Computed properties of Ga3AlAs2Sb2 (R3m)

The starting structure is that of GaSb (F-43m), with 1/4 of the Ga replaced by Al and 1/2 of the Sb replaced by As in one ordered arrangement.

How was it computed?
The geometry is from PBE (VASP, 450 eV cutoff) under symmetry constraints. Values from the machine-learned potential MACE-MPA-0 follow a separate relaxation.

Computing times, on virtual CPUs of a shared server
Method | k-points | One run
PBE (VASP) | 7×7×7 | 5.1 min on 1 CPU
SCAN (VASP) | 7×7×7 | 10 min on 2 CPUs
MACE-MPA-0 | n/a | under 1 s on 1 CPU
One run is the wall time to compute the 8-atom cell from scratch, at fixed geometry with those k-points, plus any analysis of its bands, orbitals and charges, which differs between methods.

What does the calculation predict?
Method | Formation energy (eV/atom) | Volume per atom (Å³) | Bulk modulus (GPa)
PBE | −0.229 | 26.95 | n/a
MACE-MPA-0 | −0.235 | 26.78 | 52

It has no band gap in PBE.

What is known of its stability?
At 0 K, MACE-MPA-0 finds no imaginary vibration in a supercell of 32 atoms.

Where are the atoms?
The crystal is trigonal (R3m). Its primitive cell in extended XYZ format, in Å:
8
Lattice="-4.2444 0 0 2.1222 -3.6758 0 2.1222 1.2253 13.8194" pbc="T T T"
Al 0 -2.451 13.61
Ga 0 -2.451 3.451
Ga 2.122 -1.225 7.116
Ga 0 0 10.363
As 0 0 7.864
As 0 -2.451 11.13
Sb 0 -2.451 0.778
Sb -2.122 -1.225 4.421

Al has 1 As at 2.48 and 3 Sb at 2.64 Å.